Relaxed structures: Co5Si3

One point defect at a time was put into Co5Si3: Si vacancy; Co vacancy (8-fold site); Co vacancy (15-fold site). The perfect cell has 32 atoms. Its lattice was held, and the atoms relaxed.

Co5Si3 (P63/mcm), spin-polarized, relaxed in PBEsol:
{"group": "P6_3/mcm", "cell": {"a": 6.512, "c": 4.66}, "sites": [["Co", "4d", "1/3", "2/3", 0], ["Co", "6g", 0, 0.2483, 0.25], ["Si", "6g", 0, 0.3953, 0.75]]}

A neutral Si vacancy in Co5Si3 (P63/mcm), 32-atom cell, spin-polarized, relaxed in PBEsol:
{"group": "Amm2", "cell": {"a": 9.319, "b": 11.278, "c": 6.512}, "sites": [["Co", "2a", 0, 0, 0.2482], ["Co", "2b", 0.5, 0, 0.2511], ["Co", "4c", 0.2419, 0, 0.7611], ["Co", "4d", 0, 0.1233, 0.879], ["Co", "4e", 0.5, 0.1113, 0.8726], ["Co", "8f", 0.1262, 0.1664, 0.5015], ["Co", "8f", 0.2485, 0.1217, 0.1231], ["Co", "8f", 0.377, 0.1664, 0.4942], ["Si", "2a", 0, 0, 0.6044], ["Si", "4c", 0.2588, 0, 0.4026], ["Si", "4d", 0, 0.1986, 0.2], ["Si", "4e", 0.5, 0.1975, 0.1908], ["Si", "8f", 0.2559, 0.1976, 0.8009]]}

A neutral Si vacancy in Co5Si3 (P63/mcm), 32-atom cell, spin-polarized, relaxed in r2SCAN (doubtful):
{"group": "Amm2", "cell": {"a": 9.253, "b": 11.439, "c": 6.604}, "sites": [["Co", "2a", 0, 0, 0.2554], ["Co", "2b", 0.5, 0, 0.2444], ["Co", "4c", 0.2445, 0, 0.757], ["Co", "4d", 0, 0.1276, 0.8747], ["Co", "4e", 0.5, 0.1066, 0.8709], ["Co", "8f", 0.1266, 0.1667, 0.5], ["Co", "8f", 0.2555, 0.1229, 0.1236], ["Co", "8f", 0.3775, 0.1644, 0.5004], ["Si", "2a", 0, 0, 0.6079], ["Si", "4c", 0.2559, 0, 0.397], ["Si", "4d", 0, 0.1961, 0.197], ["Si", "4e", 0.5, 0.1964, 0.1928], ["Si", "8f", 0.254, 0.1961, 0.803]]}

A neutral Co vacancy (8-fold site) in Co5Si3 (P63/mcm), 32-atom cell, spin-polarized, relaxed in PBEsol:
{"group": "P312", "cell": {"a": 6.512, "c": 9.319}, "sites": [["Co", "1d", "1/3", "2/3", 0.5], ["Co", "1e", "2/3", "1/3", 0], ["Co", "1f", "2/3", "1/3", 0.5], ["Co", "2h", "1/3", "2/3", 0.2391], ["Co", "2i", "2/3", "1/3", 0.2486], ["Co", "6l", 0.0003, 0.2477, 0.6239], ["Co", "6l", 0.2503, 0.0036, 0.1235], ["Si", "6l", 0.0011, 0.3971, 0.3718], ["Si", "6l", 0.0095, 0.401, 0.8819]]}

A neutral Co vacancy (8-fold site) in Co5Si3 (P63/mcm), 32-atom cell, spin-polarized, relaxed in r2SCAN (doubtful):
{"group": "P312", "cell": {"a": 6.604, "c": 9.253}, "sites": [["Co", "1d", "1/3", "2/3", 0.5], ["Co", "1e", "2/3", "1/3", 0], ["Co", "1f", "2/3", "1/3", 0.5], ["Co", "2h", "1/3", "2/3", 0.2403], ["Co", "2i", "2/3", "1/3", 0.2485], ["Co", "6l", 0.0023, 0.2491, 0.6253], ["Co", "6l", 0.2499, 0.0013, 0.1257], ["Si", "6l", 0.008, 0.4001, 0.8804], ["Si", "6l", 0.3972, 0.0023, 0.3725]]}

A neutral Co vacancy (15-fold site) in Co5Si3 (P63/mcm), 32-atom cell, spin-polarized, relaxed in PBEsol:
{"group": "Amm2", "cell": {"a": 9.319, "b": 11.278, "c": 6.512}, "sites": [["Co", "2a", 0, 0, 0.2478], ["Co", "4c", 0.2488, 0, 0.7496], ["Co", "4d", 0, 0.1238, 0.8777], ["Co", "4e", 0.5, 0.1392, 0.8607], ["Co", "8f", 0.1252, 0.1666, 0.5026], ["Co", "8f", 0.2445, 0.1246, 0.1269], ["Co", "8f", 0.3753, 0.1653, 0.501], ["Si", "2a", 0, 0, 0.6053], ["Si", "2b", 0.5, 0, 0.6056], ["Si", "4c", 0.2534, 0, 0.3939], ["Si", "4d", 0, 0.1981, 0.1998], ["Si", "4e", 0.5, 0.1769, 0.1953], ["Si", "8f", 0.2521, 0.1979, 0.8043]]}

A neutral Co vacancy (15-fold site) in Co5Si3 (P63/mcm), 32-atom cell, spin-polarized, relaxed in r2SCAN (doubtful):
{"group": "Amm2", "cell": {"a": 9.253, "b": 11.439, "c": 6.604}, "sites": [["Co", "2a", 0, 0, 0.2372], ["Co", "4c", 0.2457, 0, 0.7463], ["Co", "4d", 0, 0.1241, 0.8764], ["Co", "4e", 0.5, 0.1399, 0.8642], ["Co", "8f", 0.1244, 0.1659, 0.5014], ["Co", "8f", 0.2432, 0.1249, 0.1283], ["Co", "8f", 0.3753, 0.1651, 0.5025], ["Si", "2a", 0, 0, 0.607], ["Si", "2b", 0.5, 0, 0.6132], ["Si", "4c", 0.2569, 0, 0.3918], ["Si", "4d", 0, 0.1973, 0.1971], ["Si", "4e", 0.5, 0.179, 0.1965], ["Si", "8f", 0.2538, 0.1972, 0.8053]]}
